MgTiRh4Zn2 (P4/mmm)

The starting structure is a calculated one from the Open Quantum Materials Database.

Structure relaxed by r2SCAN in our DFT code. Relaxed separately: PBEsol (our DFT code), the machine-learned potential PET-OMAD-S and LDA (VASP).

Computing times, on virtual CPUs of a shared AMD EPYC server
Method | k-points | One run
r2SCAN (our DFT code) | 9×9×7 | 50 s on 1 CPU
r2SCAN (GPAW) | 9×9×7 | not given
PBEsol (our DFT code) | 9×9×7 | 34 s on 1 CPU
LDA (VASP) | 9×9×7 | not given
MGGAC (VASP) | 9×9×7 | not given
SCAN (VASP) | 9×9×7 | not given
HSE06 (our DFT code) | 7×7×6 | 56 s on 6 CPUs
PET-OMAD-S | n/a | under 1 s on 1 CPU
One run is the wall time to compute the 8-atom cell from scratch, at fixed geometry with those k-points, plus any analysis of its bands, orbitals and charges, which differs between methods.

The density of states is a broadened average over interpolated bands, and can be 20% or more from the value at the Fermi level itself. The k-mesh alone can make changes of about 3% in the density of states, so its trend here is hardly resolved.

The crystal is tetragonal (P4/mmm). Its primitive cell in JSON:
{"lattice_angstrom": [[4.2718, 0.0, 0.0], [0.0, 0.0, -4.2718], [0.0, 6.0741, 0.0]], "species": ["Mg", "Ti", "Zn", "Zn", "Rh", "Rh", "Rh", "Rh"], "fractional": [[0.0, 0.0, 0.0], [0.5, 0.5, 0.5], [0.0, 0.0, 0.5], [0.5, 0.5, 0.0], [0.0, 0.5, 0.2546], [0.0, 0.5, 0.7454], [0.5, 0.0, 0.2546], [0.5, 0.0, 0.7454]]}

Property | r2SCAN | PBEsol | PET-OMAD-S | LDA
Formation energy (eV/atom) | −0.687 | −0.613 | −0.620 | −0.622
Volume per atom (Å³) | 13.86 | 13.68 | 13.66 | 13.36
Bulk modulus (GPa) | n/a | 185 | 174 | n/a
Density of states at E_F (states/eV per atom) | 0.35 | 0.38 | n/a | 0.37
Shear modulus (GPa) | n/a | 82 | 78 | n/a
Debye temperature from elasticity (K) | n/a | 413 | 402 | n/a
Highest phonon at Γ (cm⁻¹) | n/a | 329 | 324 | n/a

It has no band gap in r2SCAN. It has none in HSE06 either.

At 0 K, PBEsol finds no imaginary vibration at the zone centre.